Crystal record: Ru4CuNi (P-3m1)

This crystal was derived from Ru2Ni (P-3m1; itself made from Ru by substitution) by making a 1 + 1 superlattice of Ni and Cu (0001) planes ({111} on the underlying cubic axes).

The geometry is from PBEsol (VASP, 500 eV cutoff) under symmetry constraints. Values from the machine-learned potential PET-OMat-S follow a separate relaxation.

Computing times, on virtual CPUs of a shared server
Method | k-points | One run
PBEsol (VASP) | 15×15×3 | 94 s on 2 CPUs
r2SCAN (VASP) | 15×15×3 | 6.4 min on 4 CPUs
PET-OMat-S | n/a | under 1 s on 1 CPU
One run is the wall time to compute the 6-atom cell from scratch, at fixed geometry with those k-points, plus any analysis of its bands, orbitals and charges, which differs between methods.

The density of states is a broadened average over interpolated bands, and can be 20% or more from the value at the Fermi level itself. The properties listed below are for a state with no moment on Ni.

The crystal is trigonal (P-3m1). Its primitive cell in fractional coordinates:
a, b, c = 2.64, 2.64, 12.704 Å; α, β, γ = 90°, 90°, 120°
Cu 0 0 0.25
Ni 0 0 0.75
Ru 0.6667 0.3333 0.4209
Ru 0.6667 0.3333 0.9153
Ru 0.3333 0.6667 0.0791
Ru 0.3333 0.6667 0.5847

Property | Method and value
Formation energy (eV/atom) | PBEsol gives 0.180, PET-OMat-S gives 0.175
Volume per atom (Å³) | PBEsol gives 12.78, PET-OMat-S gives 13.22
Bulk modulus (GPa) | PET-OMat-S gives 228
Density of states within 0.4 eV of E_F (states/eV per atom) | PBEsol gives 1.17

It has no band gap in PBEsol, and the states at the Fermi level are mainly Ru d.

At 0 K, PET-OMat-S finds no imaginary vibration at the zone centre. In PBEsol it is unstable against its elements.